Relaxed structures: In2AlSb3

The Al and In atoms of In2AlSb3 were arranged in different patterns on the sites that they share. All patterns used one cell of 12 atoms with 6 of these sites, and the atoms and the lattice relaxed.

In2AlSb3 (C222), relaxed in r2SCAN (VASP):
{"group": "C222", "cell": {"a": 6.427, "b": 19.265, "c": 6.431}, "sites": [["Al", "4g", 0, 0.1677, 0], ["In", "2b", 0, 0.5, 0], ["In", "2d", 0, 0, 0.5], ["In", "4h", 0, 0.3309, 0.5], ["Sb", "4k", 0.25, 0.25, 0.7701], ["Sb", "8l", 0.2409, 0.087, 0.2433]]}
